Trigonal BaBiSeS from first principles

BaBiSeS was modelled from CaYSeS (R3m) by replacing Y by Bi, then replacing Ca by Ba.

We optimised the atoms and lattice with plane-wave r2SCAN in VASP, keeping the symmetry. We then ran the hybrid HSE06 (VASP) and RPA@r2SCAN (VASP) on the result. For comparison we relaxed it with PBEsol (VASP).

Computing times, on virtual CPUs of a shared Intel Xeon server
Method | k-points | One run
r2SCAN (VASP) | 9×9×9 | not given
r2SCAN (GPAW) | 9×9×9 | 3 min on 8 CPUs
PBEsol (VASP) | 9×9×9 | not given
TPSS (VASP) | 9×9×9 | not given
mBEEF (VASP) | 9×9×9 | not given
HSE06 (VASP) | 8×8×8 | not given
HSE12s (VASP) | 8×8×8 | not given
RPA@r2SCAN (VASP) | n/a | not given
One run is the wall time to compute the 4-atom cell from scratch, at fixed geometry with those k-points, plus any analysis of its bands, orbitals and charges, which differs between methods. HSE06 (VASP) takes its exact exchange from every second k-point along each axis. The RPA's time for a cell covers about twenty starts of its program, on the primitive cell and several k-meshes, which count as one run.

A machine-learned potential finds that this structure, once disturbed, distorts and gains at least 75 meV per atom. The formation energy's elemental references include the S8 molecule. The RPA's numerical error is about 5 meV per atom in a crystal with a clear gap and 15 in one without, or at times three times that, so it doesn't resolve smaller differences. The Fermi velocity is from interpolated bands, which at times puts it 10 to 20% too low. HSE06 tends to make a metal's bands too wide and its moments too large, so a GGA is often nearer to measurement. The density of states is a broadened average over interpolated bands, and can be 20% or more from the value at the Fermi level itself.

data_BaBiSeS
_symmetry_space_group_name_H-M 'R3m'
_symmetry_Int_Tables_number 160
_cell_length_a 4.73
_cell_length_b 4.73
_cell_length_c 18.825
_cell_angle_alpha 90
_cell_angle_beta 90
_cell_angle_gamma 120
loop_
_atom_site_label
_atom_site_fract_x
_atom_site_fract_y
_atom_site_fract_z
S1 0 0 0.7534
Ba1 0 0 0.0029
Se1 0 0 0.2303
Bi1 0 0 0.4947

At 0 K, the machine-learned potential PET-OMat-S finds it unstable against strain.

Formation energy (eV/atom): r2SCAN gives −1.168, PBEsol gives −1.052, RPA@r2SCAN gives −1.167
Volume per atom (Å³): r2SCAN gives 30.39, PBEsol gives 29.12
Density of states at E_F (states/eV per atom): r2SCAN gives 0.45, HSE06 gives 0.38, PBEsol gives 0.46
Mean Fermi velocity (10⁵ m/s): r2SCAN gives 4.1, HSE06 gives 4.6, PBEsol gives 4.4

It has no band gap in r2SCAN. It has none in HSE06 or HSE12s either.